Relaxed structures: PtS

Biaxial strain was applied to PtS in the (001) plane. Positive strain is tensile. The atoms and the rest of the lattice relaxed, so that the only stress is the imposed one.

PtS (P42/mmc), relaxed in AM05 (SIESTA):
{"group": "P4_2/mmc", "cell": {"a": 3.468, "c": 6.109}, "sites": [["Pt", "2c", 0, 0.5, 0], ["S", "2e", 0, 0, 0.25]]}

PtS (P42/mmc), -1% biaxial strain in the (001) plane, relaxed in PBEsol (Quantum ESPRESSO):
{"group": "P4_2/mmc", "cell": {"a": 3.435, "c": 6.12}, "sites": [["Pt", "2c", 0, 0.5, 0], ["S", "2e", 0, 0, 0.25]]}

PtS (P42/mmc), -1% biaxial strain in the (001) plane, relaxed in PBE (VASP):
{"group": "P4_2/mmc", "cell": {"a": 3.493, "c": 6.159}, "sites": [["Pt", "2c", 0, 0.5, 0], ["S", "2e", 0, 0, 0.25]]}

PtS (P42/mmc), -1% biaxial strain in the (001) plane, relaxed in AM05 (SIESTA):
{"group": "P4_2/mmc", "cell": {"a": 3.434, "c": 6.161}, "sites": [["Pt", "2c", 0, 0.5, 0], ["S", "2e", 0, 0, 0.25]]}

PtS (P42/mmc), -2% biaxial strain in the (001) plane, relaxed in PBEsol (Quantum ESPRESSO):
{"group": "P4_2/mmc", "cell": {"a": 3.4, "c": 6.175}, "sites": [["Pt", "2c", 0, 0.5, 0], ["S", "2e", 0, 0, 0.25]]}

PtS (P42/mmc), -2% biaxial strain in the (001) plane, relaxed in PBE (VASP):
{"group": "P4_2/mmc", "cell": {"a": 3.458, "c": 6.211}, "sites": [["Pt", "2c", 0, 0.5, 0], ["S", "2e", 0, 0, 0.25]]}

PtS (P42/mmc), -2% biaxial strain in the (001) plane, relaxed in AM05 (SIESTA):
{"group": "P4_2/mmc", "cell": {"a": 3.399, "c": 6.214}, "sites": [["Pt", "2c", 0, 0.5, 0], ["S", "2e", 0, 0, 0.25]]}

PtS (P42/mmc), -3% biaxial strain in the (001) plane, relaxed in PBEsol (Quantum ESPRESSO):
{"group": "P4_2/mmc", "cell": {"a": 3.365, "c": 6.23}, "sites": [["Pt", "2c", 0, 0.5, 0], ["S", "2e", 0, 0, 0.25]]}

PtS (P42/mmc), -3% biaxial strain in the (001) plane, relaxed in AM05 (SIESTA):
{"group": "P4_2/mmc", "cell": {"a": 3.364, "c": 6.268}, "sites": [["Pt", "2c", 0, 0.5, 0], ["S", "2e", 0, 0, 0.25]]}

PtS (P42/mmc), -3% biaxial strain in the (001) plane, other dimensions held, relaxed in PBEsol (Quantum ESPRESSO):
{"group": "P4_2/mmc", "cell": {"a": 3.365, "c": 6.068}, "sites": [["Pt", "2c", 0, 0.5, 0], ["S", "2e", 0, 0, 0.25]]}

PtS (P42/mmc), -3% biaxial strain in the (001) plane, other dimensions held, relaxed in PBE (VASP):
{"group": "P4_2/mmc", "cell": {"a": 3.422, "c": 6.109}, "sites": [["Pt", "2c", 0, 0.5, 0], ["S", "2e", 0, 0, 0.25]]}

PtS (P42/mmc), -3% biaxial strain in the (001) plane, other dimensions held, relaxed in AM05 (SIESTA):
{"group": "P4_2/mmc", "cell": {"a": 3.364, "c": 6.109}, "sites": [["Pt", "2c", 0, 0.5, 0], ["S", "2e", 0, 0, 0.25]]}
